Relaxed structures: Mg2Au3Ag4

One point defect at a time was put into Mg2Au3Ag4: Au-on-Mg antisite; Ag vacancy (next to 4 Ag, 4 Au and 4 Mg); Mg interstitial. The perfect cell has 36 atoms. Its lattice was held, and the atoms relaxed.

A neutral Au-on-Mg antisite in Mg2Au3Ag4 (C2/m), 36-atom cell, relaxed in r2SCAN:
36
Lattice="0 -8.1909 0 9.3959 0 -0.0095 -3.0362 4.0955 8.1179" pbc="T T T"
Au 4.712 -6.178 0.03
Au 4.712 -2.013 0.03
Ag 7.504 -6.14 0.873
Ag 2.806 -4.095 0.883
Ag 7.504 -2.051 0.873
Ag 2.791 0 0.876
Mg 0.879 -6.139 1.831
Mg 0.879 -2.052 1.831
Mg 5.563 0 1.827
Mg 5.574 -4.095 1.859
Ag 3.663 -6.143 2.705
Ag 8.364 -4.095 2.687
Ag 3.663 -2.048 2.705
Ag 8.357 0 2.671
Au 1.76 0 3.544
Au 6.464 -6.148 3.57
Au 1.788 -4.095 3.58
Au 6.464 -2.043 3.57
Au 4.586 -4.095 4.55
Au -0.114 -2.07 4.499
Au 4.598 0 4.538
Au -0.114 2.07 4.499
Ag -2.002 -4.095 5.421
Ag 2.684 -2.032 5.429
Ag -1.991 0 5.419
Ag 2.684 2.032 5.429
Mg 0.788 -4.095 6.264
Mg 5.482 -2.043 6.263
Au 0.771 0 6.301
Mg 5.482 2.043 6.263
Ag 3.566 -4.095 7.229
Ag -1.131 -2.043 7.23
Ag 3.547 0 7.24
Ag -1.131 2.043 7.23
Au 6.364 -4.095 8.092
Au 6.354 0 8.106

A neutral Au-on-Mg antisite in Mg2Au3Ag4 (C2/m), 36-atom cell, relaxed in PBEsol:
36
Lattice="0 -8.1565 0 9.233 0 0.0313 -2.9483 4.0783 8.064" pbc="T T T"
Au 4.626 -6.141 0.039
Au 4.626 -2.015 0.039
Ag 7.378 -6.116 0.904
Ag 2.758 -4.078 0.886
Ag 7.378 -2.04 0.904
Ag 2.749 0 0.891
Mg 0.878 -6.116 1.823
Mg 0.878 -2.04 1.823
Mg 5.48 0 1.834
Mg 5.491 -4.078 1.861
Ag 3.616 -6.116 2.704
Ag 8.237 -4.078 2.714
Ag 3.616 -2.04 2.704
Ag 8.227 0 2.697
Au 6.374 -6.119 3.592
Au 1.775 -4.078 3.577
Au 6.374 -2.038 3.592
Au 1.758 0 3.559
Au 4.514 -4.078 4.532
Au -0.098 -2.054 4.472
Au 4.533 0 4.521
Au -0.098 2.054 4.472
Ag -1.948 -4.078 5.386
Ag 2.66 -2.027 5.412
Ag -1.94 0 5.386
Ag 2.66 2.027 5.412
Mg 0.796 -4.078 6.244
Mg 5.409 -2.037 6.262
Au 0.781 0 6.267
Mg 5.409 2.037 6.262
Ag 3.535 -4.078 7.211
Ag -1.08 -2.032 7.189
Ag 3.516 0 7.213
Ag -1.08 2.032 7.189
Au -2.939 -4.078 8.051
Au 6.273 0 8.093

A neutral Ag vacancy (next to 4 Ag, 4 Au and 4 Mg) in Mg2Au3Ag4 (C2/m), 36-atom cell, relaxed in r2SCAN:
35
Lattice="0 -8.1909 0 9.3959 0 -0.0095 -3.0362 4.0955 8.1179" pbc="T T T"
Au 4.694 -6.128 0.001
Au 4.694 -2.063 0.001
Ag 7.504 -6.148 0.868
Ag 2.796 -4.095 0.881
Ag 7.504 -2.043 0.868
Mg 0.897 -6.19 1.839
Mg 5.563 -4.095 1.848
Mg 0.897 -2.001 1.839
Mg 5.498 0 1.798
Ag 3.635 -6.169 2.656
Ag 8.365 -4.095 2.678
Ag 3.635 -2.021 2.656
Ag 8.367 0 2.687
Au 6.455 -6.147 3.552
Au 1.755 -4.095 3.581
Au 6.455 -2.044 3.552
Au 1.789 0 3.563
Au 4.589 -4.095 4.546
Au 4.586 0 4.504
Au -0.108 -2.052 4.554
Au -0.108 2.052 4.554
Ag -1.996 -4.095 5.422
Ag 2.698 -2.053 5.413
Ag -2 0 5.424
Ag 2.698 2.053 5.413
Mg 5.504 -2.048 6.26
Mg 0.779 0 6.274
Mg 5.504 2.048 6.26
Mg 0.765 -4.095 6.351
Ag 3.525 -4.095 7.236
Ag 3.598 0 7.214
Ag -1.111 -2.097 7.285
Ag -1.111 2.097 7.285
Au -3.025 -4.095 8.109
Au -3.014 0 8.117

A neutral Ag vacancy (next to 4 Ag, 4 Au and 4 Mg) in Mg2Au3Ag4 (C2/m), 36-atom cell, relaxed in PBEsol:
35
Lattice="0 -8.1565 0 9.233 0 0.0313 -2.9483 4.0783 8.064" pbc="T T T"
Au 4.609 -6.102 0.027
Au 4.609 -2.055 0.027
Ag 7.379 -6.124 0.897
Ag 2.751 -4.078 0.892
Ag 7.379 -2.033 0.897
Mg 0.907 -6.169 1.821
Mg 0.907 -1.988 1.821
Mg 5.408 0 1.812
Mg 5.487 -4.078 1.857
Ag 3.596 -6.129 2.676
Ag 8.241 -4.078 2.697
Ag 3.596 -2.027 2.676
Ag 8.239 0 2.701
Au 6.37 -6.122 3.576
Au 1.749 -4.078 3.587
Au 6.37 -2.035 3.576
Au 1.782 0 3.573
Au 4.523 -4.078 4.535
Au -0.094 -2.042 4.508
Au 4.516 0 4.496
Au -0.094 2.042 4.508
Ag -1.941 -4.078 5.38
Ag 2.665 -2.047 5.405
Ag -1.95 0 5.379
Ag 2.665 2.047 5.405
Mg 0.786 0 6.25
Mg 0.763 -4.078 6.333
Mg 5.426 -2.04 6.257
Mg 5.426 2.04 6.257
Ag 3.495 -4.078 7.218
Ag -1.067 -2.071 7.225
Ag 3.563 0 7.195
Ag -1.067 2.071 7.225
Au -2.933 -4.078 8.048
Au -2.929 0 8.063
